Crystal record: Fe2Ge3Si (Fmm2)

The starting structure is that of FeGe2 (I4/mcm), with 1/4 of the Ge replaced by Si in one ordered arrangement.

Method
The geometry is from PBEsol (GPAW, 550 eV cutoff) under symmetry constraints. Values from the machine-learned potential PET-OMat-S follow a separate relaxation.

Computing times, on virtual CPUs of a shared server
Method | k-points | One run
PBEsol (GPAW) | 8×8×4 | 4 min on 8 CPUs
PET-OMat-S | n/a | under 1 s on 1 CPU
One run is the wall time to compute the 12-atom cell from scratch, at fixed geometry with those k-points, plus any analysis of its bands, orbitals and charges, which differs between methods.

The density of states is a broadened average over interpolated bands, and can be 20% or more from the value at the Fermi level itself. Bulk Fe2Ge3Si was computed with one antiparallel order, which can lower its symmetry. At its relaxed geometry under PBEsol, the parallel order ends about 20 meV per magnetic atom higher, and no other order was tried.

Structure
The crystal is orthorhombic (Fmm2). Its 12-atom cell in POSCAR format:
Fe2Ge3Si
1.0
0 -4.0639 2.4219
0 -4.0639 -2.4219
8.1641 0 0
Si Fe Ge
2 4 6
Direct
0 0 0.8403
0.5 0.5 0.3403
0 0.5 0.253
0 0.5 0.753
0.5 0 0.753
0.5 0 0.253
0 0 0.1524
0.156 0.156 0.5007
0.844 0.844 0.5007
0.5 0.5 0.6524
0.656 0.656 0.0007
0.344 0.344 0.0007

Properties
Property | PBEsol | PET-OMat-S
Formation energy (eV/atom) | −0.213 | −0.083
Volume per atom (Å³) | 13.39 | 14.01
Bulk modulus (GPa) | n/a | 128
Density of states within 0.4 eV of E_F (states/eV per atom) | 0.46 | n/a

It has no band gap in PBEsol, and the states at the Fermi level are mainly Fe d.

Stability
At 0 K, PET-OMat-S finds no imaginary vibration in a supercell of 48 atoms.